Ti2TaAl3 (Cmmm)

Ti2TaAl3 was derived from Ti2NbAl3 (Cmmm) by replacing Nb by Ta.

Method
We optimised the atoms and lattice with plane-wave r2SCAN, keeping the symmetry. For comparison we relaxed it with the hybrid HSE06.

Computing times, on virtual CPUs of a shared Intel Xeon server
Method | k-points | One run
r2SCAN | 9×9×9 | 62 s on 1 CPU
r2SCAN+SOC | 9×9×9 | 86 s on 2 CPUs
HSE06 | 7×7×7 | 78 s on 2 CPUs
One run is the wall time to compute the 6-atom cell from scratch, at fixed geometry with those k-points, plus any analysis of its bands, orbitals and charges, which differs between methods.

The plasma energy is the unscreened one, from the bands' slopes on the Fermi surface, which was sampled on a fine grid of its own, and not on the k-mesh. It is not the plasmon's energy, which is shifted by transitions between bands. Among metals that have been measured, Drude fits to optical data mostly come within 10% of such values for simple and noble metals. They are up to about 40% lower for transition metals and their compounds, and lower still for strongly correlated ones. The mean over directions is a root mean square. Spin-orbit coupling can matter with Ta: in tests on metals with 5d elements, it lowered the plasma energy by 5% typically and 17% at most. The resistivity is only the part that phonons cause in a perfect, ordered crystal, by the Boltzmann equation with harmonic phonons and no thermal expansion. In tests, half of 74 compounds measured 1.1 to 2 times r2SCAN's value, or 1.2 to 2.1 times PBEsol's, in part from their defects. A quarter measured more, carbides often several times as much, and a few about a third less than was computed. Spin-orbit coupling is left out, and can matter with Ta: in tests with Ta, W, Re, Ir and Pt, leaving it out put the resistivity 4 to 36% low. The mean over directions is the inverse of the mean conductivity, and is near a polycrystal's value. HSE06 tends to make a metal's bands too wide and its moments too large, so a GGA is often nearer to measurement.

Structure
The crystal is orthorhombic (Cmmm). Its primitive cell in JSON:
{"lattice_angstrom": [[1.9943, -5.9645, 0.0], [1.9943, 5.9645, 0.0], [0.0, 0.0, 4.0743]], "species": ["Al", "Al", "Al", "Ti", "Ti", "Ta"], "fractional": [[0.5, 0.5, 0.5], [0.8324, 0.1676, 0.5], [0.1676, 0.8324, 0.5], [0.6658, 0.3342, 0.0], [0.3342, 0.6658, 0.0], [0.0, 0.0, 0.0]]}

Properties
Method | Formation energy (eV/atom) | Volume per atom (Å³) | Resistivity from phonons at 300 K (mean over directions), in μΩ cm | Drude plasma energy (mean over directions), in eV
r2SCAN | −0.405 | 16.15 | 18.2 | 5.03
HSE06 | −0.411 | 16.14 | n/a | n/a

It has no band gap in r2SCAN, and the states at the Fermi level are mainly Ti d. It has none in HSE06 either.

Stability
At 0 K, r2SCAN finds no imaginary vibration in a supercell of 288 atoms.